Relaxed structures: Au3Ag3Sn2

In Au3Ag3Sn2, every Sn atom was replaced by In, Sb or Bi. Each began in the structure of Au3Ag3Sn2, and the atoms and the lattice relaxed within its symmetry.

Au3Ag3Bi2 (Pmm2), held on the lattice of Au3Ag3Sn2, relaxed in PBEsol (VASP):
{"group": "Pmm2", "cell": {"a": 3.024, "b": 9.382, "c": 5.307}, "sites": [["Ag", "1d", 0.5, 0.5, 0.5028], ["Ag", "2h", 0.5, 0.2707, 0.831], ["Au", "1b", 0, 0.5, 0.0024], ["Au", "2g", 0, 0.2688, 0.3338], ["Bi", "1a", 0, 0, 0.9995], ["Bi", "1c", 0.5, 0, 0.499]]}
